Computed properties of Ni2InSn (Cmcm)

This crystal was derived from Ni2AuSn (Cmcm) by replacing Au by In.

Method
r2SCAN: meta-GGA DFT (our DFT code), gave the structure
HSE06: hybrid DFT (our DFT code), at the r2SCAN geometry
PBEsol: plane-wave DFT (our DFT code), relaxed for itself
MACE-MPA-0: machine-learned potential, relaxed for itself

Computing times, on virtual CPUs of a shared AMD EPYC server
Method | k-points | One run
r2SCAN (our DFT code) | 8×8×9 | 1.7 min on 1 CPU
PBEsol (our DFT code) | 8×8×9 | 69 s on 1 CPU
rSCAN (VASP) | 8×8×9 | not given
HISS (our DFT code) | 7×7×7 | 49 s on 8 CPUs
HSE06 (our DFT code) | 7×7×7 | 47 s on 8 CPUs
MACE-MPA-0 | n/a | under 1 s on 1 CPU
One run is the wall time to compute the 8-atom cell from scratch, at fixed geometry with those k-points, plus any analysis of its bands, orbitals and charges, which differs between methods.

A machine-learned potential finds that this structure, once disturbed, distorts and gains at least 43 meV per atom. The properties listed below are for a state with no moment on Ni. HSE06 tends to make a metal's bands too wide and its moments too large, so a GGA is often nearer to measurement. The density of states is a broadened average over interpolated bands, and can be 20% or more from the value at the Fermi level itself.

Structure
The crystal is orthorhombic (Cmcm). Its primitive cell in POSCAR format:
Ni2InSn
1.0
3.1787 -4.3796 0
3.1787 4.3796 0
0 0 4.4059
Ni Sn In
4 2 2
Direct
0.1021 0.3388 0.75
0.8979 0.6612 0.25
0.3388 0.1021 0.25
0.6612 0.8979 0.75
0.1412 0.8588 0.75
0.8588 0.1412 0.25
0.6146 0.3854 0.75
0.3854 0.6146 0.25

Properties
Property | Method and value
Formation energy (eV/atom) | r2SCAN gives −0.042, PBEsol gives −0.115, MACE-MPA-0 gives −0.070
Volume per atom (Å³) | r2SCAN gives 15.33, PBEsol gives 15.18, MACE-MPA-0 gives 15.95
Bulk modulus (GPa) | PBEsol gives 129
Density of states at E_F (states/eV per atom) | r2SCAN gives 0.28, HSE06 gives 0.21, PBEsol gives 0.30
Shear modulus (GPa) | PBEsol gives 32
Debye temperature from elasticity (K) | PBEsol gives 247

It has no band gap in r2SCAN. It has none in HISS or HSE06 either.

Stability
At 0 K, PBEsol finds no imaginary vibration at the zone centre, though MACE-MPA-0 finds almost no stiffness against one strain.